Computed properties of In4GaAl2P7 (R3m)

The starting structure is that of InP (F-43m), with 1/7 of the In replaced by Ga and 2/7 of the In replaced by Al in one ordered arrangement.

Method
The geometry is from PBE (VASP, 450 eV cutoff) under symmetry constraints. Values from the machine-learned potential SevenNet-0+D3(BJ) follow a separate relaxation.

Computing times, on virtual CPUs of a shared server
Method | k-points | One run
PBE (VASP) | 7×7×7 | 3.5 min on 6 CPUs
SevenNet-0+D3(BJ) | n/a | under 1 s on 1 CPU
One run is the wall time to compute the 14-atom cell from scratch, at fixed geometry with those k-points, plus any analysis of its bands, orbitals and charges, which differs between methods.

The formation energy's elemental references include orthorhombic P.

Properties
Property | PBE | SevenNet-0+D3(BJ)
Band gap (eV) | 0.73 | n/a
Formation energy (eV/atom) | −0.340 | −0.295
Volume per atom (Å³) | 23.97 | 23.10
Bulk modulus (GPa) | n/a | 72
Harmonic-mean electron mass (m_e) | 0.099 | n/a
Harmonic-mean hole mass (m_e) | 0.20 | n/a

In PBE the gap is direct; the valence edge is mainly P p; the conduction edge is mainly P s and Ga s.

Stability
At 0 K, SevenNet-0+D3(BJ) finds no imaginary vibration in a supercell of 56 atoms.

Structure
The crystal is trigonal (R3m). Its primitive cell in POSCAR format:
In4GaAl2P7
1.0
-2.0368 -3.5279 0
-2.0368 3.5279 0
2.0368 1.176 -23.3478
Al P Ga In
2 7 1 4
Direct
0.8538 0.4269 0.2807
0.4318 0.7159 0.1476
0.9308 0.9654 0.8962
0.497 0.2485 0.7454
0.0747 0.5374 0.6121
0.6415 0.8208 0.4623
0.2075 0.1037 0.3112
0.7856 0.3928 0.1784
0.3641 0.6821 0.0462
0.1427 0.5713 0.714
0.004 0.002 0.006
0.5706 0.2853 0.8559
0.7147 0.8574 0.5721
0.2813 0.1406 0.4219